Cs2SeF2Br2Cl2 (Fmmm)

Cs2SeF2Br2Cl2 was modelled from Cs2SeF2Cl4 (I4/mmm) by replacing 50% of the Cl by Br in an ordered pattern.

How was it computed?
We optimised the atoms and lattice with plane-wave r2SCAN in our DFT code, keeping the symmetry. We then ran the hybrid HSE06 (our DFT code) on the result. For comparison we relaxed it with PBEsol (our DFT code).

Computing times, on virtual CPUs of a shared AMD EPYC server
Method | k-points | One run
r2SCAN (our DFT code) | 5×5×5 | 56 s on 1 CPU
PBEsol (our DFT code) | 5×5×5 | 31 s on 1 CPU
r2SCAN+D3(BJ)-ATM (our DFT code) | 5×5×5 | 44 s on 1 CPU
rMS-RPBEl (VASP) | 5×5×5 | not given
DSH (VASP) | 3×3×3 | not given
HSE06 (our DFT code) | 3×3×3 | 59 s on 1 CPU
One run is the wall time to compute the 9-atom cell from scratch, at fixed geometry with those k-points, plus any analysis of its bands, orbitals and charges, which differs between methods. One run of DSH (VASP) leaves out the run for its permittivity.

A machine-learned potential finds that this structure, once disturbed, distorts and gains at least 8 meV per atom. The formation energy's elemental references include the Br2 molecule.

Where are the atoms?
The crystal is orthorhombic (Fmmm). Its primitive cell in fractional coordinates:
a, b, c = 7.479, 7.479, 7.199 Å; α, β, γ = 120.41°, 120.41°, 91.47°
F 0.1833 0.1833 0
F 0.8167 0.8167 0
Br 0.2625 0.2625 0.5251
Br 0.7375 0.7375 0.4749
Cl 0.2279 0.7721 0
Cl 0.7721 0.2279 0
Se 0 0 0
Cs 0.75 0.25 0.5
Cs 0.25 0.75 0.5

What does the calculation predict?
Property | Method and value
Band gap (eV) | r2SCAN gives 2.39, HSE06 gives 2.92, PBEsol gives 2.22
Formation energy (eV/atom) | r2SCAN gives −1.630, PBEsol gives −1.544
Volume per atom (Å³) | r2SCAN gives 30.80, PBEsol gives 29.73
Harmonic-mean electron mass (m_e) | r2SCAN gives 0.722, PBEsol gives 0.662

In r2SCAN the gap is indirect; the valence edge is mainly Br p and Cl p; the conduction edge is mainly Se p and Br p. rMS-RPBEl in the program VASP disagrees on the harmonic-mean electron mass, giving 1.550 m_e. The hybrid DSH in the program VASP disagrees on the band gap, giving 4.16 eV.

What is known of its stability?
At 0 K, r2SCAN finds it unstable, with imaginary vibration at the zone centre (down to 31i cm⁻¹).